Hexagonal BaAl2P2 from first principles

The starting structure is that of CaGa2P2 (P6_3/mmc), with Ca replaced by Ba and Ga replaced by Al.

Method
GPAW relaxed the cell in PBE, with GPAW's PBE PAW data sets, plane waves to 350 eV, Gaussian smearing of 0.1 eV. A copy was also relaxed with the machine-learned potential MACE-MPA-0.

Computing times, on virtual CPUs of a shared server
Method | k-points | One run
PBE (GPAW) | 10×10×2 | 84 s on 2 CPUs
MACE-MPA-0 | n/a | under 1 s on 1 CPU
One run is the wall time to compute the 10-atom cell from scratch, at fixed geometry with those k-points, plus any analysis of its bands, orbitals and charges, which differs between methods.

The density of states is a broadened average over interpolated bands, and can be 20% or more from the value at the Fermi level itself. The orbitals' densities at the program's own Fermi level add up to more than the PBE density of states. Two such values in three are over 10% too low, and some by half. The formation energy's elemental references include orthorhombic P.

Structure
Hexagonal, P63/mmc (No. 194), with a = 3.982 Å, c = 17.944 Å
Al 4f (1/3, 2/3, 0.1776)
P 4f (2/3, 1/3, 0.1257)
Ba 2a (0, 0, 0)

Stability
At 0 K, PBE finds no imaginary vibration at the zone centre.

Properties
Property | Method and value
Formation energy (eV/atom) | PBE gives −0.679, MACE-MPA-0 gives −0.658
Volume per atom (Å³) | PBE gives 24.64, MACE-MPA-0 gives 24.28
Bulk modulus (GPa) | PBE gives 59, MACE-MPA-0 gives 67
Density of states at E_F (states/eV per atom) | PBE gives 0.07
Shear modulus (GPa) | PBE gives 40, MACE-MPA-0 gives 41
Debye temperature from elasticity (K) | PBE gives 387, MACE-MPA-0 gives 391
Highest phonon at Γ (cm⁻¹) | PBE gives 409, MACE-MPA-0 gives 405

It has no band gap in PBE, and the states at the Fermi level are mainly P p and Ba d. Local-orbital BLYP in the program SIESTA disagrees on the formation energy, giving −0.916 eV/atom.